Relaxed structures: Sn3Ge3Si8

One point defect at a time was put into Sn3Ge3Si8: Si vacancy (site 1 of 8); Ge-on-Si antisite (site 2 of 8); Sn interstitial. The perfect cell has 42 atoms. Its lattice was held, and the atoms relaxed.

Sn3Ge3Si8 (P1), relaxed in PBEsol:
42
Lattice="-6.0689 3.504 -0.0006 6.0689 3.504 -0.0006 2.023 -1.1641 -23.1531" pbc="T T T"
Si 0 0.004 -22.527
Si -2.023 3.508 -22.528
Si 2.023 3.508 -22.528
Ge -2.023 1.172 -21.777
Ge 2.023 1.172 -21.777
Ge 0 4.676 -21.778
Si -2.023 1.172 -19.382
Si 2.023 1.172 -19.382
Si 0 4.676 -19.383
Sn -4.046 2.34 -18.414
Sn 0 2.34 -18.414
Sn 4.046 2.34 -18.414
Si -4.046 2.339 -15.837
Si 0 2.339 -15.837
Si 4.046 2.339 -15.837
Sn 0 0.003 -14.868
Sn -2.023 3.507 -14.868
Sn 2.023 3.507 -14.868
Ge 0 0.002 -12.224
Ge -2.023 3.506 -12.225
Ge 2.023 3.506 -12.225
Si -2.023 1.17 -11.473
Si 2.023 1.17 -11.473
Si 0 4.674 -11.474
Sn -2.023 1.169 -8.884
Sn 2.023 1.169 -8.884
Sn 0 4.673 -8.885
Si -4.046 2.337 -7.916
Si 0 2.337 -7.916
Si 4.046 2.337 -7.916
Si -4.046 2.337 -5.581
Si 0 2.337 -5.581
Si 4.046 2.337 -5.581
Ge 0 0.001 -4.832
Ge -2.023 3.505 -4.833
Ge 2.023 3.505 -4.833
Si 0 0 -2.423
Si -2.023 3.504 -2.424
Si 2.023 3.504 -2.424
Si -2.023 1.168 -1.724
Si 2.023 1.168 -1.724
Si 0 4.672 -1.724

A neutral Si vacancy (site 1 of 8) in Sn3Ge3Si8 (P1), 42-atom cell, relaxed in PBEsol:
41
Lattice="-6.0689 3.504 -0.0006 6.0689 3.504 -0.0006 2.023 -1.1641 -23.1531" pbc="T T T"
Si -0.007 0.05 -22.741
Si -1.997 3.495 -22.733
Si 1.981 3.494 -22.74
Ge 2.032 1.169 -21.947
Ge -0.006 4.702 -21.948
Ge 4.023 4.671 -21.947
Si 2.031 1.168 -19.525
Si -0.002 4.692 -19.525
Si 4.032 4.67 -19.525
Sn -4.047 2.343 -18.496
Sn -0.003 2.342 -18.533
Sn 4.043 2.34 -18.496
Si -4.041 2.341 -15.892
Si -0.003 2.34 -15.919
Si 4.046 2.333 -15.892
Sn 0.001 0.008 -14.901
Sn -2.016 3.502 -14.882
Sn 2.019 3.503 -14.902
Ge 0.003 0.001 -12.222
Ge -2.017 3.501 -12.193
Ge 2.024 3.502 -12.222
Si 2.019 1.171 -11.434
Si 0.014 4.679 -11.43
Si 4.048 4.656 -11.429
Sn 2.03 1.163 -8.805
Sn 4.052 4.647 -8.796
Sn 0.022 4.676 -8.798
Si -0.018 2.345 -7.761
Si 4.056 2.285 -7.734
Si -3.999 2.351 -7.737
Si 4.055 2.185 -5.386
Si -3.913 2.401 -5.39
Si -0.101 2.393 -5.422
Ge 0.009 -0.004 -4.903
Ge 2.03 3.497 -4.904
Ge -2.052 3.526 -3.182
Si -0.012 0.012 -2.51
Si 2.009 3.514 -2.51
Si -2.037 1.2 -1.959
Si -0.032 4.673 -1.958
Si 2.024 1.17 -1.949

A neutral Ge-on-Si antisite (site 2 of 8) in Sn3Ge3Si8 (P1), 42-atom cell, relaxed in PBEsol:
42
Lattice="-6.0689 3.504 -0.0006 6.0689 3.504 -0.0006 2.023 -1.1641 -23.1531" pbc="T T T"
Si 0 0.004 -22.488
Si -2.023 3.508 -22.525
Si 2.023 3.508 -22.525
Ge -2.026 1.174 -21.766
Ge 2.026 1.174 -21.765
Ge 0 4.672 -21.766
Si -2.027 1.174 -19.373
Si 2.026 1.174 -19.372
Si 0 4.672 -19.373
Sn -4.049 2.341 -18.407
Sn -0.001 2.337 -18.406
Sn 4.048 2.341 -18.406
Si -4.047 2.339 -15.832
Si -0.001 2.337 -15.832
Si 4.047 2.34 -15.832
Sn 0 0.002 -14.863
Sn -2.023 3.507 -14.867
Sn 2.022 3.506 -14.867
Ge 0.001 0.001 -12.222
Ge -2.023 3.506 -12.226
Ge 2.022 3.505 -12.226
Si -2.023 1.17 -11.479
Si 2.024 1.17 -11.474
Si 0 4.673 -11.474
Sn -2.023 1.169 -8.895
Sn 2.024 1.169 -8.886
Sn 0 4.673 -8.887
Si -4.043 2.335 -7.924
Si -0.002 2.335 -7.924
Si 4.046 2.34 -7.924
Si -4.043 2.335 -5.59
Si -0.002 2.335 -5.59
Si 4.046 2.34 -5.59
Ge 0.005 -0.002 -4.843
Ge -2.023 3.51 -4.844
Ge 2.018 3.502 -4.844
Si 0.031 -0.017 -2.439
Si -2.023 3.54 -2.44
Si 1.992 3.487 -2.44
Ge -2.023 1.168 -1.727
Si 2.023 1.168 -1.725
Si 0 4.672 -1.725

A neutral Sn interstitial in Sn3Ge3Si8 (P1), 42-atom cell, relaxed in PBEsol:
43
Lattice="-6.0689 3.504 -0.0006 6.0689 3.504 -0.0006 2.023 -1.1641 -23.1531" pbc="T T T"
Si -0.019 0.129 -22.583
Si 4.064 0.128 -22.589
Si 2.022 3.617 -22.637
Ge -2.066 1.294 -21.86
Ge 2.024 1.276 -21.907
Ge 0.041 4.797 -21.861
Si 2.022 1.109 -19.54
Si -2.287 1.338 -19.479
Si 0.258 4.841 -19.479
Sn -0.073 2.385 -18.831
Sn 4.114 2.387 -18.829
Sn -4.05 2.538 -17.978
Si 2.02 3.419 -16.615
Si 0.059 2.02 -16.245
Si 3.982 2.022 -16.242
Sn -1.77 3.242 -14.826
Sn 5.814 3.241 -14.823
Sn 2.023 5.031 -14.57
Sn 2.019 1.824 -14.352
Ge -0.086 0.258 -12.139
Ge -1.932 3.76 -12.144
Ge 2.026 3.884 -12.057
Si 2.027 1.434 -11.479
Si -2.009 1.469 -11.294
Si -0.01 4.971 -11.299
Sn 2.028 1.352 -8.876
Sn -0.008 4.871 -8.756
Sn -2.015 1.37 -8.749
Si -4.049 2.545 -7.859
Si 0.031 2.52 -7.866
Si 4.023 2.521 -7.862
Si 0.014 2.511 -5.553
Si -4.049 2.522 -5.546
Si 4.038 2.51 -5.549
Ge -0.005 0.177 -4.822
Ge -2.019 3.673 -4.841
Ge 2.026 3.682 -4.832
Si -2.022 3.644 -2.457
Si 2.025 3.649 -2.45
Si -0.003 0.15 -2.431
Si -2.035 1.312 -1.761
Si 2.035 1.311 -1.769
Si -0.001 4.808 -1.8
